Relaxed structures: HfZrTi2O8

In HfZrTi2O8, every Ti atom was replaced by Ge, Nb or Ta. Each began in the structure of HfZrTi2O8, and the atoms and the lattice relaxed within its symmetry.

HfZrTi2O8 (P-4m2), unstable to distortion according to a learned potential, relaxed in PBE (VASP):
{"group": "P-4m2", "cell": {"a": 3.509, "c": 10.507}, "sites": [["Hf", "1d", 0, 0, 0.5], ["O", "2g", 0, 0.5, 0.0952], ["O", "2g", 0, 0.5, 0.3348], ["O", "2g", 0, 0.5, 0.5933], ["O", "2g", 0, 0.5, 0.8325], ["Ti", "2f", 0.5, 0.5, 0.2511], ["Zr", "1a", 0, 0, 0]]}

HfZrGe2O8 (P-4m2), held on the lattice of HfZrTi2O8, relaxed in PBE (VASP):
{"group": "P-4m2", "cell": {"a": 3.509, "c": 10.506}, "sites": [["Ge", "2f", 0.5, 0.5, 0.2511], ["Hf", "1d", 0, 0, 0.5], ["O", "2g", 0, 0.5, 0.0922], ["O", "2g", 0, 0.5, 0.3332], ["O", "2g", 0, 0.5, 0.5902], ["O", "2g", 0, 0.5, 0.8309], ["Zr", "1a", 0, 0, 0]]}
